Relaxed structures: ScS

In ScS, one Sc atom in 16 was replaced by Zn, Ba or Gd. All runs used one cell of 32 atoms, in which the atoms and the lattice relaxed.

ScS (Fm-3m), relaxed in PBEsol:
{"group": "Fm-3m", "cell": {"a": 5.147}, "sites": [["S", "4b", 0, 0, 0.5], ["Sc", "4a", 0, 0, 0]]}

Zn substituting for Sc in ScS (Fm-3m), 1 in 16, relaxed in PBEsol:
{"group": "Im-3m", "cell": {"a": 10.299}, "sites": [["S", "8c", 0.25, 0.25, 0.25], ["S", "12d", 0, 0.25, 0.5], ["S", "12e", 0, 0, 0.2442], ["Sc", "6b", 0, 0, 0.5], ["Sc", "24h", 0, 0.2549, 0.2549], ["Zn", "2a", 0, 0, 0]]}

Ba substituting for Sc in ScS (Fm-3m), 1 in 16, relaxed in PBEsol:
{"group": "Im-3m", "cell": {"a": 10.456}, "sites": [["Ba", "2a", 0, 0, 0], ["S", "8c", 0.25, 0.25, 0.25], ["S", "12d", 0, 0.25, 0.5], ["S", "12e", 0, 0, 0.2672], ["Sc", "6b", 0, 0, 0.5], ["Sc", "24h", 0, 0.2544, 0.2544]]}

Gd substituting for Sc in ScS (Fm-3m), 1 in 16, spin-polarized, relaxed in PBEsol:
{"group": "Im-3m", "cell": {"a": 10.348}, "sites": [["Gd", "2a", 0, 0, 0], ["S", "8c", 0.25, 0.25, 0.25], ["S", "12d", 0, 0.25, 0.5], ["S", "12e", 0, 0, 0.2573], ["Sc", "6b", 0, 0, 0.5], ["Sc", "24h", 0, 0.2503, 0.2503]]}
